Computed properties of Si2GeC2 (Cm)

Si2GeC2 was built from Ge3C2 (Imm2; itself made from Ge by substitution) by replacing 66.7% of the Ge by Si in an ordered pattern.

The geometry is from r2SCAN (VASP, 520 eV cutoff) under symmetry constraints. Values from the machine-learned potential PET-OMat-S follow a separate relaxation.

Computing times, on virtual CPUs of a shared Intel Xeon server
Method | k-points | One run
r2SCAN (VASP) | 10×10×10 | not given
r2SCAN (GPAW) | 10×10×10 | 13 min on 8 CPUs
MS2 (VASP) | 10×10×10 | not given
PET-OMat-S | n/a | under 1 s on 1 CPU
One run is the wall time to compute the 10-atom cell from scratch, at fixed geometry with those k-points, plus any analysis of its bands, orbitals and charges, which differs between methods.

The formation energy's elemental references include diamond-cubic C. The density of states is a broadened average over interpolated bands, and can be 20% or more from the value at the Fermi level itself.

data_Si2GeC2
_symmetry_space_group_name_H-M 'Cm'
_symmetry_Int_Tables_number 8
_cell_length_a 17.154
_cell_length_b 3.198
_cell_length_c 4.654
_cell_angle_alpha 90
_cell_angle_beta 105.59
_cell_angle_gamma 90
loop_
_atom_site_label
_atom_site_fract_x
_atom_site_fract_y
_atom_site_fract_z
C1 0.8896 0 0.6366
C2 0.1063 0 0.8489
C3 0.2975 0 0.0482
C4 0.7071 0 0.4826
Si1 0.8007 0 0.8157
Si2 0.9982 0 0.9043
Ge1 0.2007 0 0.2191
Si3 0.383 0 0.4026
Ge2 0.5003 0 0.2538
Si4 0.6167 0 0.6382

At 0 K, PET-OMat-S finds no imaginary vibration in a supercell of 80 atoms. In r2SCAN it is unstable against its elements.

Formation energy (eV/atom): r2SCAN gives 0.078, PET-OMat-S gives 0.115
Volume per atom (Å³): r2SCAN gives 12.29, PET-OMat-S gives 12.50
Bulk modulus (GPa): PET-OMat-S gives 156
Density of states within 0.4 eV of E_F (states/eV per atom): r2SCAN gives 0.08

It has no band gap in r2SCAN. The tight-binding model GFN1-xTB has no result, as it failed a test of convergence.